Orthorhombic CdBe3S2Te2 from first principles

This crystal was built from CdZn3S2Te2 (Cmm2; itself made from CdZn3S4 by substitution) by replacing Zn by Be.

Method
Structure relaxed by r2SCAN in the program VASP. Also run on that structure: PBE (GPAW). Relaxed separately: PBEsol (Quantum ESPRESSO) and the machine-learned potential SevenNet-0.

Computing times, on virtual CPUs of a shared server
Method | k-points | One run
r2SCAN (VASP) | 5×5×5 | not given
r2SCAN (GPAW) | 5×5×5 | 94 s on 4 CPUs
PBEsol (Quantum ESPRESSO) | 5×5×5 | not given
PBE (GPAW) | 5×5×5 | 75 s on 2 CPUs
SevenNet-0 | n/a | under 1 s on 1 CPU
One run is the wall time to compute the 8-atom cell from scratch, at fixed geometry with those k-points, plus any analysis of its bands, orbitals and charges, which differs between methods.

Spin-orbit coupling is left out of the properties listed below, though the crystal holds Te. The formation energy's elemental references include the S8 molecule.

Structure
{"space_group": "Cmm2 (No. 35)", "abc_angstrom": [7.764, 7.901, 5.491], "angles": [90, 90, 90], "sites": [["S", "4e", 0, 0.2778, 0.7324], ["Be", "4c", 0.25, 0.25, 0.5326], ["Be", "2b", 0, 0.5, 0.9682], ["Cd", "2a", 0, 0, 0.9547], ["Te", "4d", 0.2644, 0, 0.2736]]}

Be has 2 S at 2.18 to 2.24 and 2 Te at 2.44 to 2.48 Å; Cd has 2 S at 2.51 and 2 Te at 2.70 Å.

Stability
At 0 K, SevenNet-0 finds no imaginary vibration in a supercell of 64 atoms.

Properties
Band gap (eV): r2SCAN gives 1.60, PBEsol gives 1.08, PBE gives 1.24
Formation energy (eV/atom): r2SCAN gives −0.638, PBEsol gives −0.521, SevenNet-0 gives −0.540
Volume per atom (Å³): r2SCAN gives 21.05, PBEsol gives 20.50, SevenNet-0 gives 21.18
Bulk modulus (GPa): SevenNet-0 gives 56
Harmonic-mean electron mass (m_e): r2SCAN gives 0.317

In r2SCAN the gap is nearly direct; the valence edge is mainly Te p.